Cd2SnS3 (C2/c)

This crystal was derived from Pb2SnS3 (Imm2) by relaxing it anew from a structure of space group Imm2, then replacing Pb by Cd, then rearranging the Sn and Cd atoms into a pattern of space group C2/c.

Our DFT code relaxed the cell in r2SCAN, with our DFT code's soft PAW datasets, plane waves to 500 eV, Gaussian smearing of 0.1 eV. A copy was also relaxed with PBEsol (our DFT code) and the machine-learned potential MACE-MPA-0.

Computing times, on virtual CPUs of a shared AMD EPYC server
Method | k-points | One run
r2SCAN (our DFT code) | 6×6×5 | 2.4 min on 1 CPU
r2SCAN (GPAW) | 6×6×5 | not given
PBEsol (our DFT code) | 6×6×5 | 79 s on 1 CPU
r2SCAN+SOC (our DFT code) | 6×6×5 | 3.4 min on 6 CPUs
HSE06 (our DFT code) | 6×6×5 | 3.5 min on 8 CPUs
MACE-MPA-0 | n/a | under 1 s on 1 CPU
One run is the wall time to compute the 12-atom cell from scratch, at fixed geometry with those k-points, plus any analysis of its bands, orbitals and charges, which differs between methods.

The formation energy's elemental references include the S8 molecule.

data_Cd2SnS3
_symmetry_space_group_name_H-M 'C2/c'
_symmetry_Int_Tables_number 15
_cell_length_a 6.812
_cell_length_b 11.868
_cell_length_c 6.809
_cell_angle_alpha 90
_cell_angle_beta 108.98
_cell_angle_gamma 90
loop_
_atom_site_label
_atom_site_fract_x
_atom_site_fract_y
_atom_site_fract_z
S1 0.234 0.0903 0.5019
S2 0.25 0.25 0
Sn1 0 0.5853 0.25
Cd1 0 0.0819 0.75
Cd2 0 0.2511 0.25

Cd has 6 S at 2.68 to 2.81 Å; Sn has 6 S at 2.78 to 2.91 Å.

At 0 K, PBEsol finds no imaginary vibration at the zone centre.

Property | r2SCAN | PBEsol | MACE-MPA-0
Formation energy (eV/atom) | −0.629 | −0.531 | −0.471
Volume per atom (Å³) | 21.69 | 20.97 | 22.28
Bulk modulus (GPa) | n/a | 74 | 63
Shear modulus (GPa) | n/a | 32 | 25
Debye temperature from elasticity (K) | n/a | 283 | 255

It has no band gap in r2SCAN.